Relaxed structures: Pb2SSe

Superlattices of Pb2SSe and Sn2SSe were built with (0001) interfaces. Each has n planes of Pb and then n of Sn, and n was varied. Each stands free: its atoms and lattice relaxed, so the two kinds of layer share one in-plane lattice. The two pure crystals are given unstrained, in the same structure.

SnPbSSe (P3m1), 1 + 1 superlattice, relaxed in PBEsol (VASP):
{"group": "P3m1", "cell": {"a": 4.071, "c": 7.476}, "sites": [["Pb", "1c", "2/3", "1/3", 0.0103], ["S", "1a", 0, 0, 0.7959], ["Se", "1b", "1/3", "2/3", 0.3072], ["Sn", "1c", "2/3", "1/3", 0.5282]]}

SnPbSSe (P3m1), 2 + 2 superlattice, relaxed in PBEsol (VASP):
{"group": "P3m1", "cell": {"a": 4.073, "c": 14.948}, "sites": [["Pb", "1c", "2/3", "1/3", 0.0074], ["Pb", "1c", "2/3", "1/3", 0.7606], ["S", "1a", 0, 0, 0.4027], ["S", "1a", 0, 0, 0.9012], ["Se", "1b", "1/3", "2/3", 0.1563], ["Se", "1b", "1/3", "2/3", 0.6436], ["Sn", "1c", "2/3", "1/3", 0.2664], ["Sn", "1c", "2/3", "1/3", 0.5034]]}

SnPbSSe (P3m1), 3 + 3 superlattice, relaxed in PBEsol (VASP):
{"group": "P3m1", "cell": {"a": 4.074, "c": 22.412}, "sites": [["Pb", "1c", "2/3", "1/3", 0.0063], ["Pb", "1c", "2/3", "1/3", 0.6671], ["Pb", "1c", "2/3", "1/3", 0.8418], ["S", "1a", 0, 0, 0.2703], ["S", "1a", 0, 0, 0.5954], ["S", "1a", 0, 0, 0.9356], ["Se", "1b", "1/3", "2/3", 0.106], ["Se", "1b", "1/3", "2/3", 0.4322], ["Se", "1b", "1/3", "2/3", 0.7644], ["Sn", "1c", "2/3", "1/3", 0.1791], ["Sn", "1c", "2/3", "1/3", 0.3372], ["Sn", "1c", "2/3", "1/3", 0.5063]]}

SnPbSSe (P3m1), 4 + 4 superlattice, relaxed in PBEsol (VASP):
{"group": "P3m1", "cell": {"a": 4.069, "c": 29.885}, "sites": [["Pb", "1c", "2/3", "1/3", 0.0058], ["Pb", "1c", "2/3", "1/3", 0.628], ["Pb", "1c", "2/3", "1/3", 0.7512], ["Pb", "1c", "2/3", "1/3", 0.8823], ["S", "1a", 0, 0, 0.2044], ["S", "1a", 0, 0, 0.4489], ["S", "1a", 0, 0, 0.6974], ["S", "1a", 0, 0, 0.9527], ["Se", "1b", "1/3", "2/3", 0.0808], ["Se", "1b", "1/3", "2/3", 0.3259], ["Se", "1b", "1/3", "2/3", 0.5688], ["Se", "1b", "1/3", "2/3", 0.8241], ["Sn", "1c", "2/3", "1/3", 0.1357], ["Sn", "1c", "2/3", "1/3", 0.2545], ["Sn", "1c", "2/3", "1/3", 0.3814], ["Sn", "1c", "2/3", "1/3", 0.4997]]}
